Crystal record: CdZn3S3Te (Cm)

The starting structure is that of ZnS (P6_3mc), with 1/4 of the S replaced by Te and 1/4 of the Zn replaced by Cd in one ordered arrangement.

How was it computed?
Our DFT code relaxed the cell in HSE06, with our DFT code's soft PAW datasets, plane waves to 420 eV, Gaussian smearing of 0.02 eV, and energies, forces and stresses corrected to twice the k-points along each axis by r2SCAN's change. A copy was also relaxed with r2SCAN (our DFT code) and the machine-learned potential PET-OMAD-S.

Computing times, on virtual CPUs of a shared AMD EPYC server
Method | k-points | One run
HSE06 (our DFT code) | 4×3×4 | 53 s on 2 CPUs
r2SCAN (our DFT code) | 6×4×6 | 82 s on 1 CPU
mBJ (VASP) | 6×4×6 | not given
mTASK (VASP) | 6×4×6 | not given
revPBE0 (our DFT code) | 4×3×4 | 63 s on 2 CPUs
PET-OMAD-S | n/a | under 1 s on 1 CPU
One run is the wall time to compute the 8-atom cell from scratch, at fixed geometry with those k-points, plus any analysis of its bands, orbitals and charges, which differs between methods. Semilocal runs correct the energies, forces and stresses of HSE06 (our DFT code) and revPBE0 (our DFT code) for a coarse k-mesh, and a single run's time leaves them out.

Spin-orbit coupling is left out of the properties listed below, though the crystal holds Te. The formation energy's elemental references include the S8 molecule. The HSE06 k-mesh is coarse, which can put its gap about 0.05 eV off.

Where are the atoms?
The crystal is monoclinic (Cm). Its primitive cell in POSCAR format:
CdZn3S3Te
1.0
0 4.0092 0
3.2156 0 -6.2142
-4.3116 -2.0046 -6.1944
S Zn Cd Te
3 3 1 1
Direct
0.204 0.4682 0.4079
0.9357 0.3871 0.8714
0.6792 0.9872 0.3583
0.7547 0.5834 0.5094
0.4997 0.1835 0.9995
0.2326 0.0957 0.4653
0.0173 0.6289 0.0346
0.4268 0.916 0.8535

What does the calculation predict?
Method | Band gap (eV) | Formation energy (eV/atom) | Volume per atom (Å³) | Bulk modulus (GPa)
HSE06 | 1.21 | −0.755 | 23.41 | n/a
r2SCAN | 0.73 | −0.756 | 23.06 | n/a
PET-OMAD-S | n/a | −0.595 | 22.58 | 60

In HSE06 the gap is nearly direct. revPBE0 typically makes a semiconductor's gap 0.6 eV too wide. The hybrid revPBE0 in our DFT code disagrees on the band gap, giving 1.92 eV. LDA in the program Quantum ESPRESSO disagrees on the band gap, giving 0.06 eV.

What is known of its stability?
At 0 K, HSE06 finds no imaginary vibration at the zone centre.